Trigonal Sb3B5N8 from first principles

Sb3B5N8 was built from Al3B5N8 (P3m1; itself made from BN by substitution) by replacing Al by Sb.

We optimised the atoms and lattice with plane-wave PBE+D3(BJ) in our DFT code, keeping the symmetry.

Computing times, on virtual CPUs of a shared Intel Xeon (Granite Rapids) server
Method | k-points | One run
PBE+D3(BJ) (our DFT code) | 12×12×1 | 60 s on 1 CPU
r2SCAN+SOC (our DFT code) | 12×12×1 | 15 min on 1 CPU
One run is the wall time to compute the 16-atom cell from scratch, at fixed geometry with those k-points, plus any analysis of its bands, orbitals and charges, which differs between methods.

A machine-learned potential finds that this structure, once disturbed, distorts and gains at least 481 meV per atom. The density of states is a broadened average over interpolated bands, and can be 20% or more from the value at the Fermi level itself.

The crystal is trigonal (P3m1). Its primitive cell in POSCAR format:
Sb3B5N8
1.0
2.7503 0 0
-1.3751 2.3818 0
0 0 28.8309
B N Sb
5 8 3
Direct
0 0 0.0486
0 0 0.4358
0 0 0.3199
0 0 0.5523
0 0 0.9329
0.6667 0.3333 0.0491
0.3333 0.6667 0.2169
0.6667 0.3333 0.3205
0.3333 0.6667 0.4364
0.6667 0.3333 0.5525
0.3333 0.6667 0.739
0.6667 0.3333 0.8291
0.3333 0.6667 0.9334
0 0 0.174
0 0 0.6715
0 0 0.788

Method | Formation energy (eV/atom) | Volume per atom (Å³) | Density of states within 0.4 eV of E_F (states/eV per atom)
PBE+D3(BJ) | 0.171 | 11.80 | 0.07

It has no band gap in PBE+D3(BJ), and the states at the Fermi level are mainly Sb p and N p. In VASP, PBE+D3(BJ) gives a formation energy of 0.131 eV/atom.

In PBE+D3(BJ) it is unstable against its elements.